Relaxed structures: USb2

In USb2, every U atom was replaced by Sc, Y or La. Each began in the structure of USb2, and the atoms and the lattice relaxed within its symmetry.

USb2 (P4/nmm), spin-polarized, relaxed in HSEsol:
{"group": "P4/nmm", "origin": 2, "cell": {"a": 4.269, "c": 8.812}, "sites": [["Sb", "2a", 0.25, 0.75, 0], ["Sb", "2c", 0.25, 0.25, 0.6382], ["U", "2c", 0.25, 0.25, 0.2759]]}

ScSb2 (P4/nmm), unstable to distortion according to a learned potential, relaxed in r2SCAN:
{"group": "P4/nmm", "origin": 2, "cell": {"a": 4.112, "c": 8.833}, "sites": [["Sb", "2a", 0.25, 0.75, 0], ["Sb", "2c", 0.25, 0.25, 0.6147], ["Sc", "2c", 0.25, 0.25, 0.2671]]}

ScSb2 (P4/nmm), unstable to distortion according to a learned potential, relaxed in HSEsol:
{"group": "P4/nmm", "origin": 2, "cell": {"a": 4.054, "c": 8.71}, "sites": [["Sb", "2a", 0.25, 0.75, 0], ["Sb", "2c", 0.25, 0.25, 0.6148], ["Sc", "2c", 0.25, 0.25, 0.2662]]}

ScSb2 (P4/nmm), unstable to distortion according to a learned potential, relaxed in HSE06:
{"group": "P4/nmm", "origin": 2, "cell": {"a": 4.09, "c": 8.807}, "sites": [["Sb", "2a", 0.25, 0.75, 0], ["Sb", "2c", 0.25, 0.25, 0.6151], ["Sc", "2c", 0.25, 0.25, 0.2671]]}

YSb2 (P4/nmm), unstable to distortion according to a learned potential, relaxed in HSEsol:
{"group": "P4/nmm", "origin": 2, "cell": {"a": 4.156, "c": 9.212}, "sites": [["Sb", "2a", 0.25, 0.75, 0], ["Sb", "2c", 0.25, 0.25, 0.6124], ["Y", "2c", 0.25, 0.25, 0.2675]]}

YSb2 (P4/nmm), unstable to distortion according to a learned potential, relaxed in HSE06:
{"group": "P4/nmm", "origin": 2, "cell": {"a": 4.195, "c": 9.309}, "sites": [["Sb", "2a", 0.25, 0.75, 0], ["Sb", "2c", 0.25, 0.25, 0.613], ["Y", "2c", 0.25, 0.25, 0.2682]]}

LaSb2 (P4/nmm), relaxed in PBEsol:
{"group": "P4/nmm", "origin": 2, "cell": {"a": 4.523, "c": 8.561}, "sites": [["La", "2c", 0.25, 0.25, 0.2987], ["Sb", "2a", 0.25, 0.75, 0], ["Sb", "2c", 0.25, 0.25, 0.6739]]}

LaSb2 (P4/nmm), relaxed in r2SCAN:
{"group": "P4/nmm", "origin": 2, "cell": {"a": 4.571, "c": 8.835}, "sites": [["La", "2c", 0.25, 0.25, 0.2955], ["Sb", "2a", 0.25, 0.75, 0], ["Sb", "2c", 0.25, 0.25, 0.6674]]}

LaSb2 (P4/nmm), relaxed in HSEsol:
{"group": "P4/nmm", "origin": 2, "cell": {"a": 4.519, "c": 8.596}, "sites": [["La", "2c", 0.25, 0.25, 0.2988], ["Sb", "2a", 0.25, 0.75, 0], ["Sb", "2c", 0.25, 0.25, 0.6744]]}

LaSb2 (P4/nmm), relaxed in HSE06:
{"group": "P4/nmm", "origin": 2, "cell": {"a": 4.557, "c": 8.708}, "sites": [["La", "2c", 0.25, 0.25, 0.2987], ["Sb", "2a", 0.25, 0.75, 0], ["Sb", "2c", 0.25, 0.25, 0.6741]]}

YSb2 (P4/nmm), held on the lattice of USb2, relaxed in PBEsol:
{"group": "P4/nmm", "origin": 2, "cell": {"a": 4.254, "c": 8.509}, "sites": [["Sb", "2a", 0.25, 0.75, 0], ["Sb", "2c", 0.25, 0.25, 0.6391], ["Y", "2c", 0.25, 0.25, 0.2775]]}

YSb2 (P4/nmm), held on the lattice of USb2, relaxed in r2SCAN:
{"group": "P4/nmm", "origin": 2, "cell": {"a": 4.336, "c": 8.93}, "sites": [["Sb", "2a", 0.25, 0.75, 0], ["Sb", "2c", 0.25, 0.25, 0.6311], ["Y", "2c", 0.25, 0.25, 0.2757]]}

YSb2 (P4/nmm), held on the lattice of USb2, relaxed in HSEsol:
{"group": "P4/nmm", "origin": 2, "cell": {"a": 4.268, "c": 8.813}, "sites": [["Sb", "2a", 0.25, 0.75, 0], ["Sb", "2c", 0.25, 0.25, 0.6296], ["Y", "2c", 0.25, 0.25, 0.2743]]}

YSb2 (P4/nmm), held on the lattice of USb2, relaxed in HSE06:
{"group": "P4/nmm", "origin": 2, "cell": {"a": 4.303, "c": 8.919}, "sites": [["Sb", "2a", 0.25, 0.75, 0], ["Sb", "2c", 0.25, 0.25, 0.6294], ["Y", "2c", 0.25, 0.25, 0.2747]]}
